Relaxed structures: Rh

One point defect at a time was put into pure Rh: Rh interstitial; O interstitial. The perfect cell has 27 atoms. Its lattice was held, and the atoms relaxed.

A neutral Rh interstitial in Rh (Fm-3m), 27-atom cell, relaxed in PBE (Quantum ESPRESSO):
{"group": "Fm-3m", "cell": {"a": 11.498}, "sites": [["Rh", "4a", 0, 0, 0], ["Rh", "4b", 0, 0, 0.5], ["Rh", "24e", 0, 0, 0.301], ["Rh", "32f", 0.165, 0.165, 0.335], ["Rh", "48h", 0, 0.169, 0.169]]}

A neutral O interstitial in Rh (Fm-3m), 27-atom cell, relaxed in PBE (Quantum ESPRESSO):
{"group": "F-43m", "cell": {"a": 11.498}, "sites": [["O", "4a", 0, 0, 0], ["Rh", "4c", 0.25, 0.25, 0.25], ["Rh", "16e", 0.0832, 0.0832, 0.5832], ["Rh", "16e", 0.0948, 0.0948, 0.9052], ["Rh", "24g", 0.0832, 0.25, 0.75], ["Rh", "48h", 0.0837, 0.0837, 0.2507]]}
